Relaxed structures: V3Mo

One point defect at a time was put into V3Mo: V vacancy (next to 8 V); V vacancy (next to 4 Mo and 4 V); Mo vacancy. The perfect cell has 32 atoms. Its lattice was held, and the atoms relaxed.

V3Mo (Fm-3m), relaxed in r2SCAN+D3(BJ)+SOC:
{"group": "Fm-3m", "cell": {"a": 6.005}, "sites": [["Mo", "4b", 0, 0, 0.5], ["V", "4a", 0, 0, 0], ["V", "8c", 0.25, 0.25, 0.25]]}

A neutral V vacancy (next to 8 V) in V3Mo (Fm-3m), 32-atom cell, relaxed in r2SCAN:
{"group": "Fm-3m", "cell": {"a": 12.086}, "sites": [["Mo", "8c", 0.25, 0.25, 0.25], ["Mo", "24e", 0, 0, 0.251], ["V", "4b", 0, 0, 0.5], ["V", "24d", 0, 0.25, 0.25], ["V", "32f", 0.1232, 0.1232, 0.1232], ["V", "32f", 0.1261, 0.1261, 0.3739]]}

A neutral V vacancy (next to 8 V) in V3Mo (Fm-3m), 32-atom cell, relaxed in PBEsol:
{"group": "Fm-3m", "cell": {"a": 11.993}, "sites": [["Mo", "8c", 0.25, 0.25, 0.25], ["Mo", "24e", 0, 0, 0.2509], ["V", "4b", 0, 0, 0.5], ["V", "24d", 0, 0.25, 0.25], ["V", "32f", 0.1233, 0.1233, 0.1233], ["V", "32f", 0.126, 0.126, 0.374]]}

A neutral V vacancy (next to 8 V) in V3Mo (Fm-3m), 32-atom cell, relaxed in r2SCAN+D3(BJ)+SOC:
{"group": "Fm-3m", "cell": {"a": 12.01}, "sites": [["Mo", "8c", 0.25, 0.25, 0.25], ["Mo", "24e", 0, 0, 0.251], ["V", "4b", 0, 0, 0.5], ["V", "24d", 0, 0.25, 0.25], ["V", "32f", 0.1229, 0.1229, 0.1229], ["V", "32f", 0.1263, 0.1263, 0.3737]]}

A neutral V vacancy (next to 4 Mo and 4 V) in V3Mo (Fm-3m), 32-atom cell, relaxed in r2SCAN:
{"group": "F-43m", "cell": {"a": 12.086}, "sites": [["Mo", "16e", 0.12, 0.12, 0.88], ["Mo", "16e", 0.127, 0.127, 0.373], ["V", "4b", 0, 0, 0.5], ["V", "4c", 0.25, 0.25, 0.25], ["V", "4d", 0.25, 0.25, 0.75], ["V", "16e", 0.1194, 0.1194, 0.1194], ["V", "16e", 0.1277, 0.1277, 0.6277], ["V", "24f", 0, 0, 0.2551], ["V", "24g", 0.0004, 0.25, 0.75]]}

A neutral V vacancy (next to 4 Mo and 4 V) in V3Mo (Fm-3m), 32-atom cell, relaxed in PBEsol:
{"group": "F-43m", "cell": {"a": 11.993}, "sites": [["Mo", "16e", 0.1206, 0.1206, 0.8794], ["Mo", "16e", 0.1268, 0.1268, 0.3732], ["V", "4b", 0, 0, 0.5], ["V", "4c", 0.25, 0.25, 0.25], ["V", "4d", 0.25, 0.25, 0.75], ["V", "16e", 0.1199, 0.1199, 0.1199], ["V", "16e", 0.1275, 0.1275, 0.6275], ["V", "24f", 0, 0, 0.2543], ["V", "24g", 0.0003, 0.25, 0.75]]}

A neutral V vacancy (next to 4 Mo and 4 V) in V3Mo (Fm-3m), 32-atom cell, relaxed in r2SCAN+D3(BJ)+SOC:
{"group": "F-43m", "cell": {"a": 12.01}, "sites": [["Mo", "16e", 0.1197, 0.1197, 0.8803], ["Mo", "16e", 0.1271, 0.1271, 0.3729], ["V", "4b", 0, 0, 0.5], ["V", "4c", 0.25, 0.25, 0.25], ["V", "4d", 0.25, 0.25, 0.75], ["V", "16e", 0.1189, 0.1189, 0.1189], ["V", "16e", 0.128, 0.128, 0.628], ["V", "24f", 0, 0, 0.2554], ["V", "24g", 0.0003, 0.25, 0.75]]}

A neutral Mo vacancy in V3Mo (Fm-3m), 32-atom cell, relaxed in r2SCAN:
{"group": "Fm-3m", "cell": {"a": 12.086}, "sites": [["Mo", "4a", 0, 0, 0], ["Mo", "24d", 0, 0.25, 0.25], ["V", "8c", 0.25, 0.25, 0.25], ["V", "24e", 0, 0, 0.2453], ["V", "32f", 0.1188, 0.1188, 0.3812], ["V", "32f", 0.1276, 0.1276, 0.1276]]}

A neutral Mo vacancy in V3Mo (Fm-3m), 32-atom cell, relaxed in PBEsol:
{"group": "Fm-3m", "cell": {"a": 11.993}, "sites": [["Mo", "4a", 0, 0, 0], ["Mo", "24d", 0, 0.25, 0.25], ["V", "8c", 0.25, 0.25, 0.25], ["V", "24e", 0, 0, 0.2462], ["V", "32f", 0.1198, 0.1198, 0.3802], ["V", "32f", 0.1273, 0.1273, 0.1273]]}

A neutral Mo vacancy in V3Mo (Fm-3m), 32-atom cell, relaxed in r2SCAN+D3(BJ)+SOC:
{"group": "Fm-3m", "cell": {"a": 12.01}, "sites": [["Mo", "4a", 0, 0, 0], ["Mo", "24d", 0, 0.25, 0.25], ["V", "8c", 0.25, 0.25, 0.25], ["V", "24e", 0, 0, 0.245], ["V", "32f", 0.1182, 0.1182, 0.3818], ["V", "32f", 0.1279, 0.1279, 0.1279]]}
